Relaxed structures: Sr6SeTe5

In Sr6SeTe5, one Te atom in 15 (site 1 of 3) was replaced by Cl, I or Bi. All runs used one cell of 36 atoms, in which the atoms and the lattice relaxed.

Sr6SeTe5 (C2/m), relaxed in r2SCAN:
{"group": "C2/m", "cell": {"a": 8.13, "b": 14.08, "c": 8.127, "beta": 109.5}, "sites": [["Se", "2d", 0, 0.5, 0.5], ["Sr", "4i", 0.2411, 0.5, 0.2551], ["Sr", "8j", 0.243, 0.3385, 0.7445], ["Te", "2a", 0, 0, 0], ["Te", "4g", 0, 0.3311, 0], ["Te", "4h", 0, 0.1665, 0.5]]}

Sr6SeTe5 (C2/m), relaxed in r2SCAN+D3(BJ):
{"group": "C2/m", "cell": {"a": 8.078, "b": 13.989, "c": 8.074, "beta": 109.5}, "sites": [["Se", "2d", 0, 0.5, 0.5], ["Sr", "4i", 0.241, 0.5, 0.2549], ["Sr", "8j", 0.2429, 0.3385, 0.7444], ["Te", "2a", 0, 0, 0], ["Te", "4g", 0, 0.3309, 0], ["Te", "4h", 0, 0.1664, 0.5]]}

Cl substituting for Te (site 1 of 3) in Sr6SeTe5 (C2/m), 1 in 15, relaxed in r2SCAN:
{"group": "C2/m", "cell": {"a": 15.48, "b": 13.988, "c": 13.234, "beta": 115.29}, "sites": [["Cl", "2a", 0, 0, 0], ["Se", "2c", 0, 0, 0.5], ["Se", "4i", 0.1705, 0.5, 0.8355], ["Sr", "4i", 0.0006, 0, 0.264], ["Sr", "4i", 0.1647, 0.5, 0.076], ["Sr", "4i", 0.1678, 0.5, 0.59], ["Sr", "8j", 0.0049, 0.3388, 0.7527], ["Sr", "8j", 0.1634, 0.162, 0.581], ["Sr", "8j", 0.1709, 0.1612, 0.0861], ["Te", "4g", 0, 0.328, 0], ["Te", "4h", 0, 0.3331, 0.5], ["Te", "4i", 0.1661, 0.5, 0.3326], ["Te", "8j", 0.1648, 0.1675, 0.3306], ["Te", "8j", 0.1665, 0.1656, 0.835]]}

Cl substituting for Te (site 1 of 3) in Sr6SeTe5 (C2/m), 1 in 15, relaxed in PBEsol:
{"group": "C2/m", "cell": {"a": 15.255, "b": 13.787, "c": 13.043, "beta": 115.3}, "sites": [["Cl", "2a", 0, 0, 0], ["Se", "2c", 0, 0, 0.5], ["Se", "4i", 0.1704, 0.5, 0.8354], ["Sr", "4i", 0.0004, 0, 0.2633], ["Sr", "4i", 0.1644, 0.5, 0.0759], ["Sr", "4i", 0.1681, 0.5, 0.59], ["Sr", "8j", 0.0052, 0.339, 0.7528], ["Sr", "8j", 0.1632, 0.1619, 0.5809], ["Sr", "8j", 0.1704, 0.1606, 0.0857], ["Te", "4g", 0, 0.3277, 0], ["Te", "4h", 0, 0.3333, 0.5], ["Te", "4i", 0.1661, 0.5, 0.3326], ["Te", "8j", 0.1647, 0.1682, 0.3307], ["Te", "8j", 0.167, 0.1659, 0.8351]]}

Cl substituting for Te (site 1 of 3) in Sr6SeTe5 (C2/m), 1 in 15, relaxed in r2SCAN+D3(BJ):
{"group": "C2/m", "cell": {"a": 15.38, "b": 13.898, "c": 13.146, "beta": 115.29}, "sites": [["Cl", "2a", 0, 0, 0], ["Se", "2c", 0, 0, 0.5], ["Se", "4i", 0.1703, 0.5, 0.8354], ["Sr", "4i", 0.0005, 0, 0.2631], ["Sr", "4i", 0.1646, 0.5, 0.076], ["Sr", "4i", 0.168, 0.5, 0.5901], ["Sr", "8j", 0.005, 0.3388, 0.7527], ["Sr", "8j", 0.1633, 0.1618, 0.5809], ["Sr", "8j", 0.1706, 0.1607, 0.0859], ["Te", "4g", 0, 0.3278, 0], ["Te", "4h", 0, 0.3332, 0.5], ["Te", "4i", 0.166, 0.5, 0.3326], ["Te", "8j", 0.1648, 0.1678, 0.3306], ["Te", "8j", 0.1668, 0.1657, 0.8351]]}

I substituting for Te (site 1 of 3) in Sr6SeTe5 (C2/m), 1 in 15, relaxed in r2SCAN:
{"group": "C2/m", "cell": {"a": 15.554, "b": 14.044, "c": 13.263, "beta": 115.19}, "sites": [["I", "2a", 0, 0, 0], ["Se", "2c", 0, 0, 0.5], ["Se", "4i", 0.1683, 0.5, 0.8345], ["Sr", "4i", 0.0031, 0, 0.2683], ["Sr", "4i", 0.1648, 0.5, 0.0757], ["Sr", "4i", 0.1674, 0.5, 0.5899], ["Sr", "8j", 0.0034, 0.3385, 0.7522], ["Sr", "8j", 0.1633, 0.162, 0.5809], ["Sr", "8j", 0.1777, 0.1665, 0.0901], ["Te", "4g", 0, 0.3283, 0], ["Te", "4h", 0, 0.3329, 0.5], ["Te", "4i", 0.1668, 0.5, 0.3328], ["Te", "8j", 0.164, 0.1637, 0.8339], ["Te", "8j", 0.1662, 0.1681, 0.3319]]}

I substituting for Te (site 1 of 3) in Sr6SeTe5 (C2/m), 1 in 15, relaxed in PBEsol:
{"group": "C2/m", "cell": {"a": 15.325, "b": 13.838, "c": 13.068, "beta": 115.18}, "sites": [["I", "2a", 0, 0, 0], ["Se", "2c", 0, 0, 0.5], ["Se", "4i", 0.1682, 0.5, 0.8342], ["Sr", "4i", 0.0035, 0, 0.2678], ["Sr", "4i", 0.1646, 0.5, 0.0756], ["Sr", "4i", 0.1676, 0.5, 0.5899], ["Sr", "8j", 0.0036, 0.3386, 0.7522], ["Sr", "8j", 0.163, 0.1618, 0.581], ["Sr", "8j", 0.1776, 0.1662, 0.09], ["Te", "4g", 0, 0.3278, 0], ["Te", "4h", 0, 0.333, 0.5], ["Te", "4i", 0.1668, 0.5, 0.3327], ["Te", "8j", 0.164, 0.1636, 0.8338], ["Te", "8j", 0.1664, 0.1687, 0.3321]]}

I substituting for Te (site 1 of 3) in Sr6SeTe5 (C2/m), 1 in 15, relaxed in r2SCAN+D3(BJ):
{"group": "C2/m", "cell": {"a": 15.451, "b": 13.952, "c": 13.175, "beta": 115.18}, "sites": [["I", "2a", 0, 0, 0], ["Se", "2c", 0, 0, 0.5], ["Se", "4i", 0.1682, 0.5, 0.8343], ["Sr", "4i", 0.0033, 0, 0.2679], ["Sr", "4i", 0.1647, 0.5, 0.0757], ["Sr", "4i", 0.1674, 0.5, 0.5899], ["Sr", "8j", 0.0035, 0.3385, 0.7522], ["Sr", "8j", 0.1632, 0.1619, 0.5809], ["Sr", "8j", 0.1776, 0.1663, 0.09], ["Te", "4g", 0, 0.3282, 0], ["Te", "4h", 0, 0.333, 0.5], ["Te", "4i", 0.1668, 0.5, 0.3328], ["Te", "8j", 0.164, 0.1637, 0.8338], ["Te", "8j", 0.1663, 0.1683, 0.332]]}

Bi substituting for Te (site 1 of 3) in Sr6SeTe5 (C2/m), 1 in 15, spin-polarized, relaxed in r2SCAN:
{"group": "C2/m", "cell": {"a": 15.666, "b": 14.002, "c": 13.302, "beta": 115.07}, "sites": [["Bi", "2a", 0, 0, 0], ["Se", "2c", 0, 0, 0.5], ["Se", "4i", 0.1619, 0.5, 0.8314], ["Sr", "4i", 0.0023, 0, 0.2602], ["Sr", "4i", 0.1641, 0.5, 0.0754], ["Sr", "4i", 0.1668, 0.5, 0.5897], ["Sr", "8j", 0.0025, 0.337, 0.7522], ["Sr", "8j", 0.1626, 0.1613, 0.5806], ["Sr", "8j", 0.1773, 0.1603, 0.0897], ["Te", "4g", 0, 0.3264, 0], ["Te", "4h", 0, 0.3329, 0.5], ["Te", "4i", 0.1665, 0.5, 0.3326], ["Te", "8j", 0.1664, 0.1657, 0.8331], ["Te", "8j", 0.1682, 0.1687, 0.3345]]}

Bi substituting for Te (site 1 of 3) in Sr6SeTe5 (C2/m), 1 in 15, spin-polarized, relaxed in PBEsol:
{"group": "C2/m", "cell": {"a": 15.358, "b": 13.85, "c": 13.096, "beta": 114.93}, "sites": [["Bi", "2a", 0, 0, 0], ["Se", "2c", 0, 0, 0.5], ["Se", "4i", 0.1639, 0.5, 0.8316], ["Sr", "4i", 0.0034, 0, 0.2607], ["Sr", "4i", 0.165, 0.5, 0.0748], ["Sr", "4i", 0.1676, 0.5, 0.5905], ["Sr", "8j", 0.0033, 0.3383, 0.7525], ["Sr", "8j", 0.1623, 0.1615, 0.581], ["Sr", "8j", 0.1742, 0.162, 0.089], ["Te", "4g", 0, 0.3295, 0], ["Te", "4h", 0, 0.3334, 0.5], ["Te", "4i", 0.1672, 0.5, 0.3329], ["Te", "8j", 0.1657, 0.1657, 0.8337], ["Te", "8j", 0.1679, 0.1699, 0.335]]}

Bi substituting for Te (site 1 of 3) in Sr6SeTe5 (C2/m), 1 in 15, spin-polarized, relaxed in r2SCAN+D3(BJ):
{"group": "C2/m", "cell": {"a": 15.566, "b": 13.909, "c": 13.215, "beta": 115.07}, "sites": [["Bi", "2a", 0, 0, 0], ["Se", "2c", 0, 0, 0.5], ["Se", "4i", 0.1618, 0.5, 0.8314], ["Sr", "4i", 0.0024, 0, 0.2604], ["Sr", "4i", 0.1639, 0.5, 0.0754], ["Sr", "4i", 0.1668, 0.5, 0.5898], ["Sr", "8j", 0.0027, 0.337, 0.7522], ["Sr", "8j", 0.1625, 0.1613, 0.5806], ["Sr", "8j", 0.1772, 0.1603, 0.0896], ["Te", "4g", 0, 0.3261, 0], ["Te", "4h", 0, 0.3329, 0.5], ["Te", "4i", 0.1665, 0.5, 0.3327], ["Te", "8j", 0.1664, 0.1656, 0.8331], ["Te", "8j", 0.1682, 0.1689, 0.3344]]}
